Relaxed structures: Ba2Si3C

In Ba2Si3C, every Ba atom was replaced by K or Ca. Each began in the structure of Ba2Si3C, and the atoms and the lattice relaxed within its symmetry.

K2Si3C (R32), held on the lattice of Ba2Si3C, relaxed in PBE (VASP):
{"group": "R32", "cell": {"a": 8.859, "c": 13.824}, "sites": [["C", "6c", 0, 0, 0.3], ["K", "3a", 0, 0, 0], ["K", "9e", 0, 0.7344, 0.5], ["Si", "18f", 0.0439, 0.2298, 0.6975]]}
